W2P3 (C2/m)

The starting structure is a calculated one from the Alexandria database (agm002178081).

The geometry is from r2SCAN (our DFT code, 500 eV cutoff) under symmetry constraints. Single-point runs followed with RPA@r2SCAN (VASP). Values from the hybrid HSE06 (our DFT code) and PBEsol (our DFT code) follow a separate relaxation.

Computing times, on virtual CPUs of a shared AMD EPYC server
Method | k-points | One run
r2SCAN (our DFT code) | 11×11×11 | 2.2 min on 2 CPUs
r2SCAN (VASP) | 11×11×11 | not given
PBEsol (our DFT code) | 11×11×11 | 82 s on 2 CPUs
mBEEF (VASP) | 11×11×11 | not given
r2SCAN+rVV10 (our DFT code) | 11×11×11 | 93 s on 8 CPUs
HSE06 (our DFT code) | 10×10×10 | 97 s on 16 CPUs
RPA@r2SCAN (VASP) | n/a | not given
One run is the wall time to compute the 10-atom cell from scratch, at fixed geometry with those k-points, plus any analysis of its bands, orbitals and charges, which differs between methods. The RPA's time for a cell covers about twenty starts of its program, on the primitive cell and several k-meshes, which count as one run.

The formation energy's elemental references include orthorhombic P. The RPA's numerical error is about 5 meV per atom in a crystal with a clear gap and 15 in one without, or at times three times that, so it doesn't resolve smaller differences. HSE06 tends to make a metal's bands too wide and its moments too large, so a GGA is often nearer to measurement. The density of states is a broadened average over interpolated bands, and can be 20% or more from the value at the Fermi level itself.

The crystal is monoclinic (C2/m). Its primitive cell in POSCAR format:
W2P3
1.0
0 -3.2188 0
-6.3571 1.6094 0.0102
-1.092 1.6094 -7.5999
P W
6 4
Direct
0.9097 0.6367 0.1827
0.0903 0.3633 0.8173
0.6247 0.7084 0.541
0.3753 0.2916 0.459
0.5989 0.0744 0.1234
0.4011 0.9256 0.8766
0.8538 0.0708 0.6369
0.1462 0.9292 0.3631
0.7504 0.6328 0.868
0.2496 0.3672 0.132

Method | Formation energy (eV/atom) | Volume per atom (Å³) | Density of states at E_F (states/eV per atom)
r2SCAN | −0.400 | 15.55 | 0.30
HSE06 | −0.411 | 15.25 | 0.23
PBEsol | −0.461 | 15.13 | 0.33
RPA@r2SCAN | −0.374 | n/a | n/a

It has no band gap in r2SCAN, and the states at the Fermi level are mainly W d. It has none in HSE06 either.

At 0 K, the machine-learned potential PET-OMat-S finds no imaginary vibration in a supercell of 80 atoms.